Relaxed structures: PbAl2HfO6

In PbAl2HfO6, every Pb atom was replaced by Mg, Ca or Ba. Each began in the structure of PbAl2HfO6, and the atoms and the lattice relaxed within its symmetry.

CaAl2HfO6 (I-42m), held on the lattice of PbAl2HfO6, relaxed in PBEsol (VASP):
{"group": "I-42m", "cell": {"a": 5.211, "c": 7.556}, "sites": [["Al", "4d", 0, 0.5, 0.25], ["Ca", "2b", 0, 0, 0.5], ["Hf", "2a", 0, 0, 0], ["O", "4c", 0, 0.5, 0], ["O", "8i", 0.1782, 0.1782, 0.7802]]}
